Hf2BiN (R3m)

This crystal was modelled from Hf2InN (R3m) by replacing In by Bi.

VASP relaxed the cell in r2SCAN, with PBE PAW potentials (N, Hf_pv, Bi_d), a 520 eV cutoff, Gaussian smearing of 0.1 eV. That geometry also served for RPA@r2SCAN (VASP). A copy was also relaxed with PBEsol (VASP) and the machine-learned potential PET-OMAD-S.

Computing times, on virtual CPUs of a shared Intel Xeon server
Method | k-points | One run
r2SCAN (VASP) | 14×14×14 | not given
r2SCAN (GPAW) | 14×14×14 | 33 min on 8 CPUs
PBEsol (VASP) | 14×14×14 | not given
LAK (VASP) | 14×14×14 | not given
RPA@r2SCAN (VASP) | n/a | not given
PET-OMAD-S | n/a | under 1 s on 1 CPU
One run is the wall time to compute the 4-atom cell from scratch, at fixed geometry with those k-points, plus any analysis of its bands, orbitals and charges, which differs between methods. The RPA's time for a cell covers about twenty starts of its program, on the primitive cell and several k-meshes, which count as one run.

The RPA's numerical error is about 5 meV per atom in a crystal with a clear gap and 15 in one without, or at times three times that, so it doesn't resolve smaller differences. The Fermi velocity is from interpolated bands, which at times puts it 10 to 20% too low. The density of states is a broadened average over interpolated bands, and can be 20% or more from the value at the Fermi level itself.

{"space_group": "R3m (No. 160, hexagonal axes)", "abc_angstrom": [3.47, 3.47, 20.111], "angles": [90, 90, 120], "sites": [["N", "3a", 0, 0, 0.6131], ["Bi", "3a", 0, 0, 0.4438], ["Hf", "3a", 0, 0, 0.9983], ["Hf", "3a", 0, 0, 0.2216]]}

At 0 K, PET-OMAD-S finds no imaginary vibration in a supercell of 64 atoms.

Formation energy (eV/atom): r2SCAN gives −0.899, PBEsol gives −0.950, RPA@r2SCAN gives −0.807, PET-OMAD-S gives −0.948
Volume per atom (Å³): r2SCAN gives 17.47, PBEsol gives 17.14, PET-OMAD-S gives 17.28
Bulk modulus (GPa): PET-OMAD-S gives 132
Density of states at E_F (states/eV per atom): r2SCAN gives 0.42, PBEsol gives 0.50
Mean Fermi velocity (10⁵ m/s): r2SCAN gives 5.6, PBEsol gives 5.4

It has no band gap in r2SCAN, and the states at the Fermi level are mainly Hf d. VdW-DF2 in the program VASP disagrees on the volume per atom, giving 19.19 Å³.